Relaxed structures: Sc3Pt2Ga

Biaxial strain was applied to Sc3Pt2Ga in the (010) plane. Positive strain is tensile. Indices refer to the conventional cell of the ordered crystal (Immm). The atoms and the rest of the lattice relaxed, so that the only stress is the imposed one.

Sc3Pt2Ga (Immm), relaxed in PBEsol (VASP):
{"group": "Immm", "cell": {"a": 3.509, "b": 4.301, "c": 14.554}, "sites": [["Ga", "2c", 0, 0, 0.5], ["Pt", "4j", 0, 0.5, 0.3611], ["Sc", "2a", 0, 0, 0], ["Sc", "4j", 0, 0.5, 0.1764]]}

Sc3Pt2Ga (Immm), -1% biaxial strain in the (010) plane, relaxed in r2SCAN (VASP):
{"group": "Immm", "cell": {"a": 3.517, "b": 4.375, "c": 14.53}, "sites": [["Ga", "2c", 0, 0, 0.5], ["Pt", "4j", 0, 0.5, 0.3608], ["Sc", "2a", 0, 0, 0], ["Sc", "4j", 0, 0.5, 0.1759]]}

Sc3Pt2Ga (Immm), -1% biaxial strain in the (010) plane, relaxed in PBEsol (VASP):
{"group": "Immm", "cell": {"a": 3.474, "b": 4.351, "c": 14.409}, "sites": [["Ga", "2c", 0, 0, 0.5], ["Pt", "4j", 0, 0.5, 0.3604], ["Sc", "2a", 0, 0, 0], ["Sc", "4j", 0, 0.5, 0.1757]]}

Sc3Pt2Ga (Immm), -0.5% biaxial strain in the (010) plane, relaxed in r2SCAN (VASP):
{"group": "Immm", "cell": {"a": 3.535, "b": 4.349, "c": 14.604}, "sites": [["Ga", "2c", 0, 0, 0.5], ["Pt", "4j", 0, 0.5, 0.3611], ["Sc", "2a", 0, 0, 0], ["Sc", "4j", 0, 0.5, 0.1762]]}

Sc3Pt2Ga (Immm), -0.5% biaxial strain in the (010) plane, relaxed in PBEsol (VASP):
{"group": "Immm", "cell": {"a": 3.491, "b": 4.325, "c": 14.482}, "sites": [["Ga", "2c", 0, 0, 0.5], ["Pt", "4j", 0, 0.5, 0.3608], ["Sc", "2a", 0, 0, 0], ["Sc", "4j", 0, 0.5, 0.176]]}

Sc3Pt2Ga (Immm), +0.5% biaxial strain in the (010) plane, relaxed in r2SCAN (VASP):
{"group": "Immm", "cell": {"a": 3.571, "b": 4.299, "c": 14.75}, "sites": [["Ga", "2c", 0, 0, 0.5], ["Pt", "4j", 0, 0.5, 0.3617], ["Sc", "2a", 0, 0, 0], ["Sc", "4j", 0, 0.5, 0.1769]]}

Sc3Pt2Ga (Immm), +0.5% biaxial strain in the (010) plane, relaxed in PBEsol (VASP):
{"group": "Immm", "cell": {"a": 3.527, "b": 4.275, "c": 14.627}, "sites": [["Ga", "2c", 0, 0, 0.5], ["Pt", "4j", 0, 0.5, 0.3615], ["Sc", "2a", 0, 0, 0], ["Sc", "4j", 0, 0.5, 0.1767]]}

Sc3Pt2Ga (Immm), +1% biaxial strain in the (010) plane, relaxed in r2SCAN (VASP):
{"group": "Immm", "cell": {"a": 3.588, "b": 4.275, "c": 14.824}, "sites": [["Ga", "2c", 0, 0, 0.5], ["Pt", "4j", 0, 0.5, 0.362], ["Sc", "2a", 0, 0, 0], ["Sc", "4j", 0, 0.5, 0.1771]]}

Sc3Pt2Ga (Immm), +1% biaxial strain in the (010) plane, relaxed in PBEsol (VASP):
{"group": "Immm", "cell": {"a": 3.544, "b": 4.251, "c": 14.7}, "sites": [["Ga", "2c", 0, 0, 0.5], ["Pt", "4j", 0, 0.5, 0.3618], ["Sc", "2a", 0, 0, 0], ["Sc", "4j", 0, 0.5, 0.177]]}

Sc3Pt2Ga (Immm), +1% biaxial strain in the (010) plane, other dimensions held, relaxed in r2SCAN (VASP):
{"group": "Immm", "cell": {"a": 3.588, "b": 4.324, "c": 14.824}, "sites": [["Ga", "2c", 0, 0, 0.5], ["Pt", "4j", 0, 0.5, 0.3618], ["Sc", "2a", 0, 0, 0], ["Sc", "4j", 0, 0.5, 0.1769]]}

Sc3Pt2Ga (Immm), +1% biaxial strain in the (010) plane, other dimensions held, relaxed in PBEsol (VASP):
{"group": "Immm", "cell": {"a": 3.544, "b": 4.3, "c": 14.7}, "sites": [["Ga", "2c", 0, 0, 0.5], ["Pt", "4j", 0, 0.5, 0.3616], ["Sc", "2a", 0, 0, 0], ["Sc", "4j", 0, 0.5, 0.1768]]}
